Relaxed structures: Ge5Si7

One point defect at a time was put into Ge5Si7: Ge vacancy (site 2 of 5); Cu interstitial. The perfect cell has 24 atoms. Its lattice was held, and the atoms relaxed.

Ge5Si7 (Cm), relaxed in PBE (GPAW):
{"group": "Cm", "cell": {"a": 20.523, "b": 3.955, "c": 6.84, "beta": 109.46}, "sites": [["Ge", "2a", 0.081, 0, 0.7457], ["Ge", "2a", 0.0836, 0.5, 0.2526], ["Ge", "2a", 0.2092, 0, 0.8705], ["Ge", "2a", 0.2513, 0, 0.255], ["Ge", "2a", 0.4166, 0, 0.7514], ["Si", "2a", 0.0387, 0, 0.3701], ["Si", "2a", 0.0417, 0.5, 0.877], ["Si", "2a", 0.2097, 0.5, 0.3816], ["Si", "2a", 0.2518, 0.5, 0.748], ["Si", "2a", 0.3741, 0.5, 0.8775], ["Si", "2a", 0.3769, 0, 0.3731], ["Si", "2a", 0.4158, 0.5, 0.2475]]}

A neutral Ge vacancy (site 2 of 5) in Ge5Si7 (Cm), 24-atom cell, relaxed in PBE (GPAW):
23
Lattice="-2.2803 -3.9547 6.4489 2.2803 -3.9547 -6.4489 7.9816 1.9773 6.449" pbc="T T T"
Ge 3.387 -3.953 -3.647
Si 1.546 -3.955 -1.98
Ge 1.856 -5.91 -0.579
Ge 1.837 -1.999 -0.578
Si 4.128 -1.997 0.224
Si 0.442 -6.012 1.387
Si 0.415 -1.892 1.379
Ge 4.588 -3.957 1.579
Si 6.854 -3.953 2.451
Si 6.803 -0.01 2.451
Ge 0.654 -3.948 2.633
Ge 2.984 -3.938 3.472
Si 7.23 -1.98 3.753
Si -0.838 -3.955 4.548
Si 3.399 -5.815 4.927
Si 3.452 -2.06 4.923
Si 5.66 -5.937 5.613
Si 5.725 -1.992 5.63
Si 1.876 -1.963 6.663
Ge 6.112 -3.985 7.021
Ge 6.096 0.012 6.996
Ge 2.236 -3.957 8.006
Si 4.89 -1.982 10.207

A neutral Cu interstitial in Ge5Si7 (Cm), 24-atom cell, relaxed in PBE (GPAW):
25
Lattice="-2.2803 -3.9547 6.4489 2.2803 -3.9547 -6.4489 7.9816 1.9773 6.449" pbc="T T T"
Ge 3.044 -3.873 -3.743
Si 1.522 -3.882 -1.872
Ge 1.953 -5.867 -0.504
Ge 1.966 -1.892 -0.508
Si 4.263 -1.899 0.309
Si 0.398 -5.849 1.376
Si 0.409 -1.906 1.376
Ge 4.619 -3.875 1.664
Si 6.882 -3.875 2.54
Ge 0.74 -3.878 2.762
Ge 3.069 -3.886 3.596
Ge 3.08 0.092 3.588
Si 7.214 -1.898 3.836
Si -0.799 -3.88 4.618
Si 3.468 -5.854 4.935
Si 3.396 -1.893 4.913
Si 5.71 -5.848 5.655
Si 5.626 -1.892 5.653
Cu 7.917 -1.907 6.411
Si 1.959 -1.9 6.768
Ge 6.06 -3.888 7.041
Ge 6.063 0.102 7.04
Ge 2.348 -3.878 8.111
Si 4.606 -3.872 8.993
Si 4.949 -1.894 10.283
